Relaxed structures: FeS2

Superlattices of FeS2 and FeSe2 were built with (001) interfaces. Each has n planes of S and then n of Se, and n was varied. Each stands free: its atoms and lattice relaxed, so the two kinds of layer share one in-plane lattice. The two pure crystals are given unstrained, in the same structure.

FeSeS (P2/m), 1 + 1 superlattice, relaxed in PBE (CP2K):
{"group": "P2/m", "cell": {"a": 4.691, "b": 3.509, "c": 5.637, "beta": 92.76}, "sites": [["Fe", "1a", 0, 0, 0], ["Fe", "1h", 0.5, 0.5, 0.5], ["S", "2m", 0.2186, 0, 0.3681], ["Se", "2n", 0.282, 0.5, 0.8656]]}

FeSeS (P21212), 2 + 2 superlattice, relaxed in PBE (CP2K):
{"group": "P2_12_12", "cell": {"a": 4.67, "b": 5.64, "c": 7.013}, "sites": [["Fe", "2a", 0, 0, 0.1373], ["Fe", "2a", 0, 0, 0.6132], ["S", "4c", 0.2125, 0.3713, 0.6223], ["Se", "4c", 0.2177, 0.3689, 0.1276]]}

FeSe2 (Pnnm), relaxed in PBE (CP2K):
{"group": "Pnnm", "cell": {"a": 4.834, "b": 5.811, "c": 3.615}, "sites": [["Fe", "2a", 0, 0, 0], ["Se", "4g", 0.218, 0.3675, 0]]}
